Ga2Sb2Se3Te3 (Cm)

Ga2Sb2Se3Te3 was derived from Bi2Sb2Se3Te3 (R3m) by replacing Bi by Ga.

How was it computed?
VASP relaxed the cell in PBE+D3(BJ), with PBE PAW potentials (Ga_d, Se, Sb, Te), a 450 eV cutoff, Gaussian smearing of 0.1 eV.

Computing times, on virtual CPUs of a shared server
Method | k-points | One run
PBE+D3(BJ) (VASP) | 8×8×8 | 3.1 min on 8 CPUs
r2SCAN (VASP) | 8×8×8 | 12 min on 12 CPUs
One run is the wall time to compute the 10-atom cell from scratch, at fixed geometry with those k-points, plus any analysis of its bands, orbitals and charges, which differs between methods.

The relaxed crystal lies within 0.1 Å of the higher symmetry R3m. In a test of crystals so near a higher symmetry, about one in twenty had stopped over 1 meV per atom short of its minimum. The density of states is a broadened average over interpolated bands, and can be 20% or more from the value at the Fermi level itself.

Where are the atoms?
Monoclinic, Cm (No. 8), with a = 6.915 Å, b = 4.007 Å, c = 18.999 Å, β = 96.6°
Se 2a (0.999, 0, 0.0053), 2a (0.502, 0, 0.5158), 2a (0.888, 0, 0.6653)
Sb 2a (0.302, 0, 0.9061), 2a (0.806, 0, 0.4172)
Te 2a (0.389, 0, 0.1670), 2a (0.604, 0, 0.8100), 2a (0.108, 0, 0.3208)
Ga 2a (0.203, 0, 0.6017), 2a (0.699, 0, 0.0908)

What does the calculation predict?
Method | Formation energy (eV/atom) | Volume per atom (Å³) | Density of states at E_F (states/eV per atom)
PBE+D3(BJ) | −0.242 | 26.15 | 0.18

It has no band gap in PBE+D3(BJ). Local-orbital LDA in the program CP2K has no result, as its relaxation didn't settle in 14 steps.